Relaxed structures: SnHfS2Se2

In SnHfS2Se2, every Hf atom was replaced by Si, Ti or Zr. Each began in the structure of SnHfS2Se2, and the atoms and the lattice relaxed within its symmetry.

SnHfS2Se2 (P2/m), relaxed in PBE+D3(BJ) (VASP):
{"group": "P2/m", "cell": {"a": 5.955, "b": 3.693, "c": 6.453, "beta": 91.59}, "sites": [["Hf", "1f", 0, 0.5, 0.5], ["S", "2n", 0.2416, 0.5, 0.1778], ["Se", "2m", 0.2745, 0, 0.6666], ["Sn", "1a", 0, 0, 0]]}

SnHfS2Se2 (P2/m), relaxed in LDA (SIESTA):
{"group": "P2/m", "cell": {"a": 5.746, "b": 3.665, "c": 6.431, "beta": 92.3}, "sites": [["Hf", "1f", 0, 0.5, 0.5], ["S", "2n", 0.2497, 0.5, 0.1851], ["Se", "2m", 0.2818, 0, 0.6659], ["Sn", "1a", 0, 0, 0]]}

SnTiS2Se2 (P2/m), relaxed in PBE+D3(BJ) (VASP):
{"group": "P2/m", "cell": {"a": 5.781, "b": 3.559, "c": 6.397, "beta": 91.23}, "sites": [["S", "2n", 0.2445, 0.5, 0.1929], ["Se", "2m", 0.2731, 0, 0.6585], ["Sn", "1a", 0, 0, 0], ["Ti", "1f", 0, 0.5, 0.5]]}

SnTiS2Se2 (P2/m), relaxed in r2SCAN+rVV10 (VASP):
{"group": "P2/m", "cell": {"a": 6.038, "b": 3.6, "c": 6.354, "beta": 91.59}, "sites": [["S", "2n", 0.2331, 0.5, 0.1872], ["Se", "2m", 0.2593, 0, 0.66], ["Sn", "1a", 0, 0, 0], ["Ti", "1f", 0, 0.5, 0.5]]}

SnTiS2Se2 (P2/m), relaxed in LDA (SIESTA):
{"group": "P2/m", "cell": {"a": 5.65, "b": 3.543, "c": 6.373, "beta": 91.83}, "sites": [["S", "2n", 0.2498, 0.5, 0.2], ["Se", "2m", 0.2778, 0, 0.659], ["Sn", "1a", 0, 0, 0], ["Ti", "1f", 0, 0.5, 0.5]]}

SnTiS2Se2 (P2/m), held on the lattice of SnHfS2Se2, relaxed in PBE+D3(BJ) (VASP):
{"group": "P2/m", "cell": {"a": 5.948, "b": 3.698, "c": 6.457, "beta": 91.56}, "sites": [["S", "2n", 0.2333, 0.5, 0.1927], ["Se", "2m", 0.2611, 0, 0.6574], ["Sn", "1a", 0, 0, 0], ["Ti", "1f", 0, 0.5, 0.5]]}
